Relaxed structures: InAl3Sb4

Biaxial strain was applied to InAl3Sb4 in the (100) plane. Positive strain is tensile. Indices refer to the conventional cell of the ordered crystal (Pmm2). On the cubic axes of the simpler crystal in which Al and In aren't told apart, (100) is of the type {110}. The atoms and the rest of the lattice relaxed, so that the only stress is the imposed one.

InAl3Sb4 (Pmm2), relaxed in PBE (VASP):
{"group": "Pmm2", "cell": {"a": 4.482, "b": 8.956, "c": 6.309}, "sites": [["Al", "1b", 0, 0.5, 0.9995], ["Al", "2h", 0.5, 0.2565, 0.5], ["In", "1a", 0, 0, 0.0001], ["Sb", "1c", 0.5, 0, 0.2749], ["Sb", "1d", 0.5, 0.5, 0.243], ["Sb", "2g", 0, 0.261, 0.7412]]}

InAl3Sb4 (Pmm2), relaxed in PBE+D3(BJ) (CP2K):
{"group": "Pmm2", "cell": {"a": 4.435, "b": 8.865, "c": 6.244}, "sites": [["Al", "1b", 0, 0.5, 0.9996], ["Al", "2h", 0.5, 0.257, 0.5], ["In", "1a", 0, 0, 0.9999], ["Sb", "1c", 0.5, 0, 0.2761], ["Sb", "1d", 0.5, 0.5, 0.2426], ["Sb", "2g", 0, 0.2614, 0.741]]}

InAl3Sb4 (Pmm2), -0.75% biaxial strain in the (100) plane, relaxed in PBE (VASP):
{"group": "Pmm2", "cell": {"a": 4.503, "b": 8.889, "c": 6.262}, "sites": [["Al", "1b", 0, 0.5, 0.0004], ["Al", "2h", 0.5, 0.2567, 0.5009], ["In", "1a", 0, 0, 0.0012], ["Sb", "1c", 0.5, 0, 0.2742], ["Sb", "1d", 0.5, 0.5, 0.242], ["Sb", "2g", 0, 0.261, 0.7402]]}

InAl3Sb4 (Pmm2), -0.75% biaxial strain in the (100) plane, relaxed in PBE+D3(BJ) (CP2K):
{"group": "Pmm2", "cell": {"a": 4.457, "b": 8.798, "c": 6.197}, "sites": [["Al", "1b", 0, 0.5, 0.0008], ["Al", "2h", 0.5, 0.2571, 0.501], ["In", "1a", 0, 0, 0.0008], ["Sb", "1c", 0.5, 0, 0.2752], ["Sb", "1d", 0.5, 0.5, 0.2416], ["Sb", "2g", 0, 0.2615, 0.7399]]}

InAl3Sb4 (Pmm2), -1.5% biaxial strain in the (100) plane, relaxed in PBE (VASP):
{"group": "Pmm2", "cell": {"a": 4.526, "b": 8.822, "c": 6.214}, "sites": [["Al", "1b", 0, 0.5, 0.0015], ["Al", "2h", 0.5, 0.2568, 0.5019], ["In", "1a", 0, 0, 0.0023], ["Sb", "1c", 0.5, 0, 0.2734], ["Sb", "1d", 0.5, 0.5, 0.2408], ["Sb", "2g", 0, 0.261, 0.7391]]}

InAl3Sb4 (Pmm2), -1.5% biaxial strain in the (100) plane, relaxed in PBE+D3(BJ) (CP2K):
{"group": "Pmm2", "cell": {"a": 4.48, "b": 8.732, "c": 6.151}, "sites": [["Al", "1b", 0, 0.5, 0.002], ["Al", "2h", 0.5, 0.2572, 0.502], ["In", "1a", 0, 0, 0.0018], ["Sb", "1c", 0.5, 0, 0.2744], ["Sb", "1d", 0.5, 0.5, 0.2405], ["Sb", "2g", 0, 0.2616, 0.7387]]}

InAl3Sb4 (Pmm2), -2.25% biaxial strain in the (100) plane, relaxed in PBE (VASP):
{"group": "Pmm2", "cell": {"a": 4.55, "b": 8.755, "c": 6.167}, "sites": [["Al", "1b", 0, 0.5, 0.0026], ["Al", "2h", 0.5, 0.257, 0.503], ["In", "1a", 0, 0, 0.0035], ["Sb", "1c", 0.5, 0, 0.2726], ["Sb", "1d", 0.5, 0.5, 0.2396], ["Sb", "2g", 0, 0.2611, 0.7378]]}

InAl3Sb4 (Pmm2), -2.25% biaxial strain in the (100) plane, relaxed in PBE+D3(BJ) (CP2K):
{"group": "Pmm2", "cell": {"a": 4.505, "b": 8.665, "c": 6.104}, "sites": [["Al", "1b", 0, 0.5, 0.0032], ["Al", "2h", 0.5, 0.2574, 0.5032], ["In", "1a", 0, 0, 0.0031], ["Sb", "1c", 0.5, 0, 0.2735], ["Sb", "1d", 0.5, 0.5, 0.2392], ["Sb", "2g", 0, 0.2617, 0.7373]]}

InAl3Sb4 (Pmm2), -2.25% biaxial strain in the (100) plane, other dimensions held, relaxed in PBE (VASP):
{"group": "Pmm2", "cell": {"a": 4.482, "b": 8.755, "c": 6.167}, "sites": [["Al", "1b", 0, 0.5, 0.0019], ["Al", "2h", 0.5, 0.2569, 0.5019], ["In", "1a", 0, 0, 0.0018], ["Sb", "1c", 0.5, 0, 0.2737], ["Sb", "1d", 0.5, 0.5, 0.2408], ["Sb", "2g", 0, 0.2612, 0.739]]}

InAl3Sb4 (Pmm2), -2.25% biaxial strain in the (100) plane, other dimensions held, relaxed in PBE+D3(BJ) (CP2K):
{"group": "Pmm2", "cell": {"a": 4.435, "b": 8.665, "c": 6.104}, "sites": [["Al", "1b", 0, 0.5, 0.0022], ["Al", "2h", 0.5, 0.2573, 0.5019], ["In", "1a", 0, 0, 0.0014], ["Sb", "1c", 0.5, 0, 0.2749], ["Sb", "1d", 0.5, 0.5, 0.2404], ["Sb", "2g", 0, 0.2618, 0.7386]]}
